Relaxed structures: K2CdSbH

Films of K2CdSbH with (100) faces were cut to different thicknesses. Each has the bulk's composition, and bare surfaces. Indices refer to the conventional cell of the ordered crystal (P21/m). The in-plane lattice was held at the bulk's, and all atoms relaxed.

K2CdSbH (P21/m), relaxed in vdW-DF2 (VASP):
{"group": "P2_1/m", "cell": {"a": 7.536, "b": 4.946, "c": 8.825, "beta": 107.96}, "sites": [["Cd", "2e", 0.4206, 0.25, 0.304], ["H", "2e", 0.1542, 0.25, 0.1697], ["K", "2e", 0.1336, 0.75, 0.378], ["K", "2e", 0.243, 0.75, 0.9523], ["Sb", "2e", 0.359, 0.25, 0.6797]]}

K2CdSbH (P21/m), relaxed in LDA (SIESTA):
{"group": "P2_1/m", "cell": {"a": 7.267, "b": 4.712, "c": 8.075, "beta": 108.26}, "sites": [["Cd", "2e", 0.4164, 0.25, 0.3214], ["H", "2e", 0.1654, 0.25, 0.1573], ["K", "2e", 0.1241, 0.75, 0.3676], ["K", "2e", 0.2519, 0.75, 0.9497], ["Sb", "2e", 0.3614, 0.25, 0.6727]]}

The (100) surface of K2CdSbH (P21/m), 7.1 Å film, relaxed in HSE06 (VASP):
10
Lattice="4.8256 0 0 0 8.4894 0 0 0 18.3041" pbc="T T F"
K 3.619 2.959 6.473
H 1.206 1.122 6.823
K 3.619 7.45 7.464
Sb 1.206 4.879 8.153
Cd 1.206 1.812 8.601
Cd 3.619 4.383 9.703
Sb 3.619 1.317 10.151
K 1.206 7.235 10.84
H 3.619 5.073 11.481
K 1.206 3.237 11.831

The (100) surface of K2CdSbH (P21/m), 7.1 Å film, relaxed in PBEsol (VASP):
10
Lattice="4.7763 0 0 0 8.3247 0 0 0 18.3041" pbc="T T F"
K 3.582 2.889 6.525
H 1.194 1.048 6.843
K 3.582 7.308 7.476
Sb 1.194 4.777 8.16
Cd 1.194 1.756 8.591
Cd 3.582 4.32 9.713
Sb 3.582 1.298 10.144
K 1.194 7.092 10.829
H 3.582 5.027 11.461
K 1.194 3.187 11.779

The (100) surface of K2CdSbH (P21/m), 7.1 Å film, relaxed in r2SCAN (VASP):
10
Lattice="4.8216 0 0 0 8.4282 0 0 0 18.3041" pbc="T T F"
K 3.616 2.913 6.497
H 1.205 1.076 6.834
K 3.616 7.4 7.456
Sb 1.205 4.842 8.15
Cd 1.205 1.782 8.6
Cd 3.616 4.369 9.704
Sb 3.616 1.309 10.154
K 1.205 7.179 10.848
H 3.616 5.075 11.471
K 1.205 3.237 11.807

The (100) surface of K2CdSbH (P21/m), 7.1 Å film, relaxed in vdW-DF2 (VASP):
10
Lattice="4.9463 0 0 0 8.8257 0 0 0 18.3041" pbc="T T F"
K 3.71 3.054 6.515
H 1.237 1.159 6.716
K 3.71 7.772 7.381
Sb 1.237 5.143 8.084
Cd 1.237 1.696 8.598
Cd 3.71 4.745 9.706
Sb 3.71 1.298 10.22
K 1.237 7.495 10.923
H 3.71 5.282 11.588
K 1.237 3.387 11.789

The (100) surface of K2CdSbH (P21/m), 7.1 Å film, relaxed in LDA (SIESTA):
10
Lattice="4.7123 0 0 0 8.0722 0 0 0 18.3041" pbc="T T F"
K 3.534 2.771 6.595
H 1.178 0.956 6.882
K 3.534 7.109 7.521
Sb 1.178 4.66 8.13
Cd 1.178 1.701 8.601
Cd 3.534 4.19 9.703
Sb 3.534 1.231 10.174
K 1.178 6.854 10.783
H 3.534 4.935 11.423
K 1.178 3.12 11.709

The (100) surface of K2CdSbH (P21/m), 14.1 Å film, relaxed in vdW-DF2 (VASP):
20
Lattice="4.9463 0 0 0 8.8257 0 0 0 25.3731" pbc="T T F"
K 3.71 3.025 6.46
H 1.237 1.137 6.643
K 3.71 7.729 7.334
Sb 1.237 5.11 8.046
Cd 1.237 1.66 8.524
Cd 3.71 4.719 9.66
Sb 3.71 1.281 10.115
K 1.237 7.42 10.945
H 3.71 5.303 11.572
K 1.237 3.411 11.728
K 3.71 0.645 13.645
H 1.237 7.579 13.801
K 3.71 5.462 14.428
Sb 1.237 2.775 15.258
Cd 1.237 8.163 15.713
Cd 3.71 2.396 16.849
Sb 3.71 7.772 17.328
K 1.237 5.152 18.039
H 3.71 2.919 18.73
K 1.237 1.031 18.913

The (100) surface of K2CdSbH (P21/m), 14.1 Å film, relaxed in LDA (SIESTA):
20
Lattice="4.7123 0 0 0 8.0722 0 0 0 25.3731" pbc="T T F"
K 3.534 2.805 6.677
H 1.178 0.989 6.943
K 3.534 7.119 7.605
Sb 1.178 4.683 8.235
Cd 1.178 1.721 8.666
Cd 3.534 4.223 9.802
Sb 3.534 1.265 10.204
K 1.178 6.843 10.952
H 3.534 4.989 11.532
K 1.178 3.193 11.822
K 3.534 0.517 13.551
H 1.178 6.793 13.841
K 3.534 4.939 14.421
Sb 1.178 2.444 15.169
Cd 1.178 7.558 15.571
Cd 3.534 1.989 16.707
Sb 3.534 7.099 17.138
K 1.178 4.663 17.768
H 3.534 2.721 18.43
K 1.178 0.904 18.696

The (100) surface of K2CdSbH (P21/m), 21.2 Å film, relaxed in HSE06 (VASP):
30
Lattice="4.8256 0 0 0 8.4894 0 0 0 32.442" pbc="T T F"
K 3.619 2.968 6.38
H 1.206 1.138 6.712
K 3.619 7.448 7.372
Sb 1.206 4.883 8.071
Cd 1.206 1.814 8.495
Cd 3.619 4.394 9.616
Sb 3.619 1.325 10.018
K 1.206 7.189 10.815
H 3.619 5.113 11.408
K 1.206 3.301 11.762
K 3.619 0.601 13.519
H 1.206 7.289 13.863
K 3.619 5.201 14.472
Sb 1.206 2.581 15.267
Cd 1.206 8 15.658
Cd 3.619 2.097 16.784
Sb 3.619 7.516 17.175
K 1.206 4.896 17.97
H 3.619 2.808 18.579
K 1.206 1.006 18.923
K 3.619 6.796 20.68
H 1.206 4.984 21.034
K 3.619 2.908 21.627
Sb 1.206 0.283 22.424
Cd 1.206 5.703 22.826
Cd 3.619 8.283 23.947
Sb 3.619 5.214 24.371
K 1.206 2.649 25.07
H 3.619 0.47 25.73
K 1.206 7.129 26.062

The (100) surface of K2CdSbH (P21/m), 21.2 Å film, relaxed in PBEsol (VASP):
30
Lattice="4.7763 0 0 0 8.3247 0 0 0 32.442" pbc="T T F"
K 3.582 2.901 6.519
H 1.194 1.067 6.828
K 3.582 7.313 7.478
Sb 1.194 4.786 8.165
Cd 1.194 1.765 8.578
Cd 3.582 4.335 9.715
Sb 3.582 1.315 10.108
K 1.194 7.053 10.887
H 3.582 5.074 11.473
K 1.194 3.261 11.8
K 3.582 0.573 13.57
H 1.194 7.09 13.891
K 3.582 5.102 14.49
Sb 1.194 2.521 15.266
Cd 1.194 7.825 15.651
Cd 3.582 2.077 16.791
Sb 3.582 7.38 17.176
K 1.194 4.8 17.952
H 3.582 2.811 18.551
K 1.194 1.004 18.872
K 3.582 6.64 20.642
H 1.194 4.827 20.969
K 3.582 2.848 21.555
Sb 1.194 0.261 22.335
Cd 1.194 5.567 22.727
Cd 3.582 8.136 23.864
Sb 3.582 5.115 24.277
K 1.194 2.588 24.964
H 3.582 0.51 25.614
K 1.194 7 25.923

The (100) surface of K2CdSbH (P21/m), 21.2 Å film, relaxed in r2SCAN (VASP):
30
Lattice="4.8216 0 0 0 8.4282 0 0 0 32.442" pbc="T T F"
K 3.616 2.928 6.429
H 1.205 1.097 6.749
K 3.616 7.408 7.386
Sb 1.205 4.854 8.093
Cd 1.205 1.789 8.522
Cd 3.616 4.388 9.644
Sb 3.616 1.321 10.054
K 1.205 7.14 10.85
H 3.616 5.117 11.428
K 1.205 3.309 11.76
K 3.616 0.573 13.549
H 1.205 7.196 13.87
K 3.616 5.167 14.464
Sb 1.205 2.562 15.258
Cd 1.205 7.922 15.656
Cd 3.616 2.103 16.786
Sb 3.616 7.462 17.184
K 1.205 4.857 17.978
H 3.616 2.828 18.572
K 1.205 1.023 18.893
K 3.616 6.715 20.682
H 1.205 4.908 21.014
K 3.616 2.885 21.592
Sb 1.205 0.275 22.388
Cd 1.205 5.637 22.798
Cd 3.616 8.235 23.92
Sb 3.616 5.17 24.349
K 1.205 2.616 25.056
H 3.616 0.499 25.694
K 1.205 7.096 26.013

The (100) surface of K2CdSbH (P21/m), 21.2 Å film, relaxed in vdW-DF2 (VASP):
30
Lattice="4.9463 0 0 0 8.8257 0 0 0 32.442" pbc="T T F"
K 3.71 3.033 6.403
H 1.237 1.145 6.586
K 3.71 7.737 7.276
Sb 1.237 5.118 7.987
Cd 1.237 1.663 8.469
Cd 3.71 4.725 9.601
Sb 3.71 1.283 10.061
K 1.237 7.42 10.887
H 3.71 5.303 11.515
K 1.237 3.412 11.675
K 3.71 0.618 13.591
H 1.237 7.553 13.739
K 3.71 5.428 14.377
Sb 1.237 2.75 15.209
Cd 1.237 8.116 15.65
Cd 3.71 2.381 16.792
Sb 3.71 7.747 17.233
K 1.237 5.069 18.065
H 3.71 2.944 18.703
K 1.237 1.053 18.851
K 3.71 7.085 20.767
H 1.237 5.194 20.927
K 3.71 3.077 21.555
Sb 1.237 0.389 22.381
Cd 1.237 5.772 22.841
Cd 3.71 0.009 23.973
Sb 3.71 5.379 24.455
K 1.237 2.76 25.166
H 3.71 0.526 25.856
K 1.237 7.464 26.039

The (100) surface of K2CdSbH (P21/m), 21.2 Å film, relaxed in LDA (SIESTA):
30
Lattice="4.7123 0 0 0 8.0722 0 0 0 32.442" pbc="T T F"
K 3.534 2.805 6.757
H 1.178 0.989 7.023
K 3.534 7.118 7.685
Sb 1.178 4.683 8.315
Cd 1.178 1.722 8.747
Cd 3.534 4.22 9.883
Sb 3.534 1.263 10.285
K 1.178 6.842 11.034
H 3.534 4.982 11.613
K 1.178 3.194 11.905
K 3.534 0.541 13.634
H 1.178 6.823 13.913
K 3.534 4.95 14.505
Sb 1.178 2.47 15.265
Cd 1.178 7.582 15.644
Cd 3.534 2.018 16.798
Sb 3.534 7.13 17.177
K 1.178 4.65 17.937
H 3.534 2.778 18.529
K 1.178 0.988 18.808
K 3.534 6.407 20.537
H 1.178 4.618 20.829
K 3.534 2.758 21.408
Sb 1.178 0.265 22.157
Cd 1.178 5.38 22.559
Cd 3.534 7.879 23.695
Sb 3.534 4.917 24.127
K 1.178 2.483 24.757
H 3.534 0.539 25.419
K 1.178 6.796 25.685
